Relaxed structures: Mg2Cd2Se3Te

One point defect at a time was put into Mg2Cd2Se3Te: Mg vacancy (next to 4 Se); Se vacancy (next to 4 Mg); Cd vacancy (next to 4 Se). The perfect cell has 32 atoms. Its lattice was held, and the atoms relaxed.

A neutral Mg vacancy (next to 4 Se) in Mg2Cd2Se3Te (P3m1), 32-atom cell, spin-polarized, relaxed in PBE:
{"group": "P3m1", "cell": {"a": 8.81, "c": 14.309}, "sites": [["Cd", "1a", 0, 0, 0.2457], ["Cd", "1b", "1/3", "2/3", 0.9916], ["Cd", "3d", 0.3201, 0.1601, 0.9891], ["Cd", "3d", 0.5005, 0.001, 0.2381], ["Mg", "1b", "1/3", "2/3", 0.5193], ["Mg", "3d", 0.0018, 0.5009, 0.7545], ["Mg", "3d", 0.3389, 0.1695, 0.5204], ["Se", "1a", 0, 0, 0.9165], ["Se", "1b", "1/3", "2/3", 0.18], ["Se", "1b", "1/3", "2/3", 0.6992], ["Se", "3d", 0.33, 0.165, 0.1791], ["Se", "3d", 0.3551, 0.1776, 0.6978], ["Se", "3d", 0.5006, 0.0011, 0.9357], ["Te", "1a", 0, 0, 0.4456], ["Te", "3d", 0.0015, 0.5008, 0.4385]]}

A neutral Se vacancy (next to 4 Mg) in Mg2Cd2Se3Te (P3m1), 32-atom cell, relaxed in PBE:
{"group": "P3m1", "cell": {"a": 8.81, "c": 14.309}, "sites": [["Cd", "1a", 0, 0, 0.238], ["Cd", "1b", "1/3", "2/3", 0.993], ["Cd", "3d", 0.0022, 0.5011, 0.247], ["Cd", "3d", 0.3361, 0.168, 0.9911], ["Mg", "1a", 0, 0, 0.7499], ["Mg", "1b", "1/3", "2/3", 0.554], ["Mg", "3d", 0.0032, 0.5016, 0.7422], ["Mg", "3d", 0.3342, 0.1671, 0.5126], ["Se", "1a", 0, 0, 0.9317], ["Se", "1b", "1/3", "2/3", 0.1803], ["Se", "3d", 0.003, 0.5015, 0.9251], ["Se", "3d", 0.331, 0.1655, 0.6949], ["Se", "3d", 0.3371, 0.1685, 0.18], ["Te", "1a", 0, 0, 0.438], ["Te", "3d", 0.015, 0.5075, 0.4485]]}

A neutral Cd vacancy (next to 4 Se) in Mg2Cd2Se3Te (P3m1), 32-atom cell, spin-polarized, relaxed in PBE:
{"group": "P3m1", "cell": {"a": 8.81, "c": 14.309}, "sites": [["Cd", "1c", "2/3", "1/3", 0.235], ["Cd", "3d", 0.0076, 0.5038, 0.9909], ["Cd", "3d", 0.1589, 0.3179, 0.2367], ["Mg", "1a", 0, 0, 0.521], ["Mg", "1c", "2/3", "1/3", 0.7534], ["Mg", "3d", 0.167, 0.334, 0.7554], ["Mg", "3d", 0.5003, 0.0007, 0.5188], ["Se", "1a", 0, 0, 0.1629], ["Se", "1a", 0, 0, 0.7003], ["Se", "1c", "2/3", "1/3", 0.935], ["Se", "3d", 0.0027, 0.5013, 0.1805], ["Se", "3d", 0.1635, 0.327, 0.9356], ["Se", "3d", 0.5001, 0.0003, 0.6987], ["Te", "1c", "2/3", "1/3", 0.4384], ["Te", "3d", 0.1662, 0.3324, 0.4394]]}
